Relaxed structures: HCoO2

In HCoO2, every Co atom was replaced by V, Mn or Ni. Each began in the structure of HCoO2, and the atoms and the lattice relaxed within its symmetry.

HCoO2 (Cmcm), unstable to distortion according to a learned potential, relaxed in r2SCAN (VASP):
{"group": "Cmcm", "cell": {"a": 2.839, "b": 11.252, "c": 3.766}, "sites": [["Co", "4c", 0, 0.3218, 0.75], ["H", "4a", 0, 0, 0], ["O", "4c", 0, 0.0665, 0.25], ["O", "4c", 0, 0.2917, 0.25]]}

HVO2 (Cmcm), spin-polarized, unstable to distortion according to a learned potential, relaxed in r2SCAN (VASP):
{"group": "Cmcm", "cell": {"a": 2.94, "b": 11.754, "c": 3.98}, "sites": [["H", "4a", 0, 0, 0], ["O", "4c", 0, 0.0588, 0.25], ["O", "4c", 0, 0.2934, 0.25], ["V", "4c", 0, 0.3244, 0.75]]}

HVO2 (Cmcm), spin-polarized, unstable to distortion according to a learned potential, relaxed in PBEsol (VASP):
{"group": "Cmcm", "cell": {"a": 2.919, "b": 11.8, "c": 3.907}, "sites": [["H", "4a", 0, 0, 0], ["O", "4c", 0, 0.0611, 0.25], ["O", "4c", 0, 0.2976, 0.25], ["V", "4c", 0, 0.3236, 0.75]]}

HMnO2 (Cmcm), spin-polarized, unstable to distortion according to a learned potential, relaxed in PBEsol (VASP):
{"group": "Cmcm", "cell": {"a": 3.072, "b": 11.7, "c": 3.847}, "sites": [["H", "4a", 0, 0, 0], ["Mn", "4c", 0, 0.3263, 0.75], ["O", "4c", 0, 0.0635, 0.25], ["O", "4c", 0, 0.2936, 0.25]]}

HNiO2 (Cmcm), unstable to distortion according to a learned potential, relaxed in r2SCAN (VASP):
{"group": "Cmcm", "cell": {"a": 2.798, "b": 10.874, "c": 4.03}, "sites": [["H", "4a", 0, 0, 0], ["Ni", "4c", 0, 0.3216, 0.75], ["O", "4c", 0, 0.0616, 0.25], ["O", "4c", 0, 0.295, 0.25]]}

HNiO2 (Cmcm), unstable to distortion according to a learned potential, relaxed in PBEsol (VASP):
{"group": "Cmcm", "cell": {"a": 2.814, "b": 10.992, "c": 3.98}, "sites": [["H", "4a", 0, 0, 0], ["Ni", "4c", 0, 0.3219, 0.75], ["O", "4c", 0, 0.0631, 0.25], ["O", "4c", 0, 0.2932, 0.25]]}

HMnO2 (Cmcm), held on the lattice of HCoO2, spin-polarized, relaxed in r2SCAN (VASP):
{"group": "Cmcm", "cell": {"a": 2.84, "b": 11.254, "c": 3.767}, "sites": [["H", "4a", 0, 0, 0], ["Mn", "4c", 0, 0.3253, 0.75], ["O", "4c", 0, 0.0603, 0.25], ["O", "4c", 0, 0.3033, 0.25]]}

HMnO2 (Cmcm), held on the lattice of HCoO2, spin-polarized, relaxed in PBEsol (VASP) (doubtful):
{"group": "Cmcm", "cell": {"a": 2.835, "b": 11.313, "c": 3.741}, "sites": [["H", "4a", 0, 0, 0], ["Mn", "4c", 0, 0.318, 0.75], ["O", "4c", 0, 0.0665, 0.25], ["O", "4c", 0, 0.3015, 0.25]]}
